Relaxed structures: WMoSi2C4

A uniaxial stress strained WMoSi2C4 along [0001]. Positive strain is tensile. Indices refer to the conventional cell of the ordered crystal (P3m1). The atoms and the rest of the lattice relaxed, so that the only stress is the imposed one.

WMoSi2C4 (P3m1), relaxed in r2SCAN (our DFT code):
{"group": "P3m1", "cell": {"a": 3.101, "c": 11.036}, "sites": [["C", "1a", 0, 0, 0.5282], ["C", "1a", 0, 0, 0.9814], ["C", "1b", "1/3", "2/3", 0.2562], ["C", "1c", "2/3", "1/3", 0.7528], ["Mo", "1b", "1/3", "2/3", 0.4345], ["Si", "1a", 0, 0, 0.6987], ["Si", "1c", "2/3", "1/3", 0.9268], ["W", "1a", 0, 0, 0.1733]]}

WMoSi2C4 (P3m1), relaxed in OFR2 (VASP):
{"group": "P3m1", "cell": {"a": 3.099, "c": 11.075}, "sites": [["C", "1a", 0, 0, 0.5282], ["C", "1a", 0, 0, 0.9818], ["C", "1b", "1/3", "2/3", 0.2567], ["C", "1c", "2/3", "1/3", 0.7528], ["Mo", "1b", "1/3", "2/3", 0.4344], ["Si", "1a", 0, 0, 0.6985], ["Si", "1c", "2/3", "1/3", 0.9267], ["W", "1a", 0, 0, 0.1728]]}

WMoSi2C4 (P3m1), relaxed in HISS (our DFT code):
{"group": "P3m1", "cell": {"a": 3.074, "c": 10.967}, "sites": [["C", "1a", 0, 0, 0.5281], ["C", "1a", 0, 0, 0.9814], ["C", "1b", "1/3", "2/3", 0.257], ["C", "1c", "2/3", "1/3", 0.7528], ["Mo", "1b", "1/3", "2/3", 0.4336], ["Si", "1a", 0, 0, 0.6991], ["Si", "1c", "2/3", "1/3", 0.9266], ["W", "1a", 0, 0, 0.1734]]}

WMoSi2C4 (P3m1), relaxed in optB88-vdW (CP2K):
{"group": "P3m1", "cell": {"a": 3.108, "c": 11.104}, "sites": [["C", "1a", 0, 0, 0.5292], ["C", "1a", 0, 0, 0.9815], ["C", "1b", "1/3", "2/3", 0.2557], ["C", "1c", "2/3", "1/3", 0.753], ["Mo", "1b", "1/3", "2/3", 0.4343], ["Si", "1a", 0, 0, 0.6986], ["Si", "1c", "2/3", "1/3", 0.9267], ["W", "1a", 0, 0, 0.1729]]}

WMoSi2C4 (P3m1), -1% uniaxial strain along [0001], relaxed in r2SCAN (our DFT code):
{"group": "P3m1", "cell": {"a": 3.11, "c": 10.924}, "sites": [["C", "1a", 0, 0, 0.5276], ["C", "1a", 0, 0, 0.9814], ["C", "1b", "1/3", "2/3", 0.2557], ["C", "1c", "2/3", "1/3", 0.7526], ["Mo", "1b", "1/3", "2/3", 0.4346], ["Si", "1a", 0, 0, 0.6989], ["Si", "1c", "2/3", "1/3", 0.9272], ["W", "1a", 0, 0, 0.1741]]}

WMoSi2C4 (P3m1), -1% uniaxial strain along [0001], relaxed in PBEsol (our DFT code):
{"group": "P3m1", "cell": {"a": 3.097, "c": 10.914}, "sites": [["C", "1a", 0, 0, 0.5273], ["C", "1a", 0, 0, 0.982], ["C", "1b", "1/3", "2/3", 0.256], ["C", "1c", "2/3", "1/3", 0.7527], ["Mo", "1b", "1/3", "2/3", 0.4343], ["Si", "1a", 0, 0, 0.6988], ["Si", "1c", "2/3", "1/3", 0.9274], ["W", "1a", 0, 0, 0.1735]]}

WMoSi2C4 (P3m1), -1% uniaxial strain along [0001], relaxed in OFR2 (VASP):
{"group": "P3m1", "cell": {"a": 3.109, "c": 10.964}, "sites": [["C", "1a", 0, 0, 0.5276], ["C", "1a", 0, 0, 0.9817], ["C", "1b", "1/3", "2/3", 0.2563], ["C", "1c", "2/3", "1/3", 0.7525], ["Mo", "1b", "1/3", "2/3", 0.4347], ["Si", "1a", 0, 0, 0.6986], ["Si", "1c", "2/3", "1/3", 0.9271], ["W", "1a", 0, 0, 0.1736]]}

WMoSi2C4 (P3m1), -1% uniaxial strain along [0001], relaxed in HSE06 (our DFT code):
{"group": "P3m1", "cell": {"a": 3.094, "c": 10.905}, "sites": [["C", "1a", 0, 0, 0.5274], ["C", "1a", 0, 0, 0.9816], ["C", "1b", "1/3", "2/3", 0.2565], ["C", "1c", "2/3", "1/3", 0.7526], ["Mo", "1b", "1/3", "2/3", 0.434], ["Si", "1a", 0, 0, 0.6991], ["Si", "1c", "2/3", "1/3", 0.927], ["W", "1a", 0, 0, 0.1738]]}

WMoSi2C4 (P3m1), -1% uniaxial strain along [0001], relaxed in HISS (our DFT code):
{"group": "P3m1", "cell": {"a": 3.082, "c": 10.858}, "sites": [["C", "1a", 0, 0, 0.5276], ["C", "1a", 0, 0, 0.9813], ["C", "1b", "1/3", "2/3", 0.2566], ["C", "1c", "2/3", "1/3", 0.7526], ["Mo", "1b", "1/3", "2/3", 0.4338], ["Si", "1a", 0, 0, 0.6993], ["Si", "1c", "2/3", "1/3", 0.9269], ["W", "1a", 0, 0, 0.1739]]}

WMoSi2C4 (P3m1), +1% uniaxial strain along [0001], relaxed in r2SCAN (our DFT code):
{"group": "P3m1", "cell": {"a": 3.092, "c": 11.145}, "sites": [["C", "1a", 0, 0, 0.5289], ["C", "1a", 0, 0, 0.9815], ["C", "1b", "1/3", "2/3", 0.2565], ["C", "1c", "2/3", "1/3", 0.753], ["Mo", "1b", "1/3", "2/3", 0.4343], ["Si", "1a", 0, 0, 0.6986], ["Si", "1c", "2/3", "1/3", 0.9265], ["W", "1a", 0, 0, 0.1727]]}

WMoSi2C4 (P3m1), +1% uniaxial strain along [0001], relaxed in PBEsol (our DFT code):
{"group": "P3m1", "cell": {"a": 3.079, "c": 11.135}, "sites": [["C", "1a", 0, 0, 0.5285], ["C", "1a", 0, 0, 0.9823], ["C", "1b", "1/3", "2/3", 0.2569], ["C", "1c", "2/3", "1/3", 0.7532], ["Mo", "1b", "1/3", "2/3", 0.434], ["Si", "1a", 0, 0, 0.6984], ["Si", "1c", "2/3", "1/3", 0.9266], ["W", "1a", 0, 0, 0.1721]]}

WMoSi2C4 (P3m1), +1% uniaxial strain along [0001], relaxed in OFR2 (VASP):
{"group": "P3m1", "cell": {"a": 3.091, "c": 11.185}, "sites": [["C", "1a", 0, 0, 0.5288], ["C", "1a", 0, 0, 0.9819], ["C", "1b", "1/3", "2/3", 0.2571], ["C", "1c", "2/3", "1/3", 0.753], ["Mo", "1b", "1/3", "2/3", 0.4343], ["Si", "1a", 0, 0, 0.6983], ["Si", "1c", "2/3", "1/3", 0.9264], ["W", "1a", 0, 0, 0.1721]]}

WMoSi2C4 (P3m1), +1% uniaxial strain along [0001], relaxed in HSE06 (our DFT code):
{"group": "P3m1", "cell": {"a": 3.078, "c": 11.126}, "sites": [["C", "1a", 0, 0, 0.5283], ["C", "1a", 0, 0, 0.9819], ["C", "1b", "1/3", "2/3", 0.2573], ["C", "1c", "2/3", "1/3", 0.753], ["Mo", "1b", "1/3", "2/3", 0.4335], ["Si", "1a", 0, 0, 0.6987], ["Si", "1c", "2/3", "1/3", 0.9265], ["W", "1a", 0, 0, 0.1727]]}

WMoSi2C4 (P3m1), +1% uniaxial strain along [0001], relaxed in HISS (our DFT code):
{"group": "P3m1", "cell": {"a": 3.067, "c": 11.078}, "sites": [["C", "1a", 0, 0, 0.5285], ["C", "1a", 0, 0, 0.9816], ["C", "1b", "1/3", "2/3", 0.2573], ["C", "1c", "2/3", "1/3", 0.753], ["Mo", "1b", "1/3", "2/3", 0.4334], ["Si", "1a", 0, 0, 0.6989], ["Si", "1c", "2/3", "1/3", 0.9264], ["W", "1a", 0, 0, 0.1729]]}

WMoSi2C4 (P3m1), +2% uniaxial strain along [0001], relaxed in r2SCAN (our DFT code):
{"group": "P3m1", "cell": {"a": 3.085, "c": 11.255}, "sites": [["C", "1a", 0, 0, 0.5294], ["C", "1a", 0, 0, 0.9816], ["C", "1b", "1/3", "2/3", 0.2568], ["C", "1c", "2/3", "1/3", 0.7532], ["Mo", "1b", "1/3", "2/3", 0.4342], ["Si", "1a", 0, 0, 0.6986], ["Si", "1c", "2/3", "1/3", 0.9262], ["W", "1a", 0, 0, 0.1721]]}

WMoSi2C4 (P3m1), +2% uniaxial strain along [0001], relaxed in PBEsol (our DFT code):
{"group": "P3m1", "cell": {"a": 3.071, "c": 11.245}, "sites": [["C", "1a", 0, 0, 0.529], ["C", "1a", 0, 0, 0.9825], ["C", "1b", "1/3", "2/3", 0.2572], ["C", "1c", "2/3", "1/3", 0.7535], ["Mo", "1b", "1/3", "2/3", 0.4338], ["Si", "1a", 0, 0, 0.6983], ["Si", "1c", "2/3", "1/3", 0.9263], ["W", "1a", 0, 0, 0.1715]]}

WMoSi2C4 (P3m1), +2% uniaxial strain along [0001], relaxed in OFR2 (VASP):
{"group": "P3m1", "cell": {"a": 3.082, "c": 11.296}, "sites": [["C", "1a", 0, 0, 0.5293], ["C", "1a", 0, 0, 0.9821], ["C", "1b", "1/3", "2/3", 0.2574], ["C", "1c", "2/3", "1/3", 0.7532], ["Mo", "1b", "1/3", "2/3", 0.4341], ["Si", "1a", 0, 0, 0.6982], ["Si", "1c", "2/3", "1/3", 0.9261], ["W", "1a", 0, 0, 0.1715]]}

WMoSi2C4 (P3m1), +2% uniaxial strain along [0001], relaxed in HSE06 (our DFT code):
{"group": "P3m1", "cell": {"a": 3.071, "c": 11.236}, "sites": [["C", "1a", 0, 0, 0.5287], ["C", "1a", 0, 0, 0.9821], ["C", "1b", "1/3", "2/3", 0.2576], ["C", "1c", "2/3", "1/3", 0.7531], ["Mo", "1b", "1/3", "2/3", 0.4333], ["Si", "1a", 0, 0, 0.6985], ["Si", "1c", "2/3", "1/3", 0.9263], ["W", "1a", 0, 0, 0.1723]]}

WMoSi2C4 (P3m1), +2% uniaxial strain along [0001], relaxed in HISS (our DFT code):
{"group": "P3m1", "cell": {"a": 3.06, "c": 11.188}, "sites": [["C", "1a", 0, 0, 0.5289], ["C", "1a", 0, 0, 0.9817], ["C", "1b", "1/3", "2/3", 0.2575], ["C", "1c", "2/3", "1/3", 0.7532], ["Mo", "1b", "1/3", "2/3", 0.4332], ["Si", "1a", 0, 0, 0.6988], ["Si", "1c", "2/3", "1/3", 0.9262], ["W", "1a", 0, 0, 0.1725]]}

WMoSi2C4 (P3m1), +2% uniaxial strain along [0001], relaxed in optB88-vdW (CP2K):
{"group": "P3m1", "cell": {"a": 3.092, "c": 11.326}, "sites": [["C", "1a", 0, 0, 0.5303], ["C", "1a", 0, 0, 0.9816], ["C", "1b", "1/3", "2/3", 0.2565], ["C", "1c", "2/3", "1/3", 0.7533], ["Mo", "1b", "1/3", "2/3", 0.4341], ["Si", "1a", 0, 0, 0.6984], ["Si", "1c", "2/3", "1/3", 0.9262], ["W", "1a", 0, 0, 0.1717]]}

WMoSi2C4 (P3m1), +2% uniaxial strain along [0001], other dimensions held, relaxed in r2SCAN (our DFT code):
{"group": "P3m1", "cell": {"a": 3.101, "c": 11.255}, "sites": [["C", "1a", 0, 0, 0.5288], ["C", "1a", 0, 0, 0.9818], ["C", "1b", "1/3", "2/3", 0.2566], ["C", "1c", "2/3", "1/3", 0.753], ["Mo", "1b", "1/3", "2/3", 0.4341], ["Si", "1a", 0, 0, 0.6984], ["Si", "1c", "2/3", "1/3", 0.9265], ["W", "1a", 0, 0, 0.1727]]}

WMoSi2C4 (P3m1), +2% uniaxial strain along [0001], other dimensions held, relaxed in PBEsol (our DFT code):
{"group": "P3m1", "cell": {"a": 3.088, "c": 11.245}, "sites": [["C", "1a", 0, 0, 0.5283], ["C", "1a", 0, 0, 0.9828], ["C", "1b", "1/3", "2/3", 0.257], ["C", "1c", "2/3", "1/3", 0.7533], ["Mo", "1b", "1/3", "2/3", 0.4338], ["Si", "1a", 0, 0, 0.6981], ["Si", "1c", "2/3", "1/3", 0.9266], ["W", "1a", 0, 0, 0.1722]]}

WMoSi2C4 (P3m1), +2% uniaxial strain along [0001], other dimensions held, relaxed in OFR2 (VASP):
{"group": "P3m1", "cell": {"a": 3.099, "c": 11.296}, "sites": [["C", "1a", 0, 0, 0.5287], ["C", "1a", 0, 0, 0.9823], ["C", "1b", "1/3", "2/3", 0.2572], ["C", "1c", "2/3", "1/3", 0.753], ["Mo", "1b", "1/3", "2/3", 0.4341], ["Si", "1a", 0, 0, 0.6981], ["Si", "1c", "2/3", "1/3", 0.9264], ["W", "1a", 0, 0, 0.1722]]}

WMoSi2C4 (P3m1), +2% uniaxial strain along [0001], other dimensions held, relaxed in HSE06 (our DFT code):
{"group": "P3m1", "cell": {"a": 3.085, "c": 11.236}, "sites": [["C", "1a", 0, 0, 0.5282], ["C", "1a", 0, 0, 0.9823], ["C", "1b", "1/3", "2/3", 0.2575], ["C", "1c", "2/3", "1/3", 0.753], ["Mo", "1b", "1/3", "2/3", 0.4333], ["Si", "1a", 0, 0, 0.6984], ["Si", "1c", "2/3", "1/3", 0.9265], ["W", "1a", 0, 0, 0.1728]]}

WMoSi2C4 (P3m1), +2% uniaxial strain along [0001], other dimensions held, relaxed in HISS (our DFT code):
{"group": "P3m1", "cell": {"a": 3.074, "c": 11.188}, "sites": [["C", "1a", 0, 0, 0.5284], ["C", "1a", 0, 0, 0.9819], ["C", "1b", "1/3", "2/3", 0.2574], ["C", "1c", "2/3", "1/3", 0.753], ["Mo", "1b", "1/3", "2/3", 0.4332], ["Si", "1a", 0, 0, 0.6987], ["Si", "1c", "2/3", "1/3", 0.9264], ["W", "1a", 0, 0, 0.173]]}
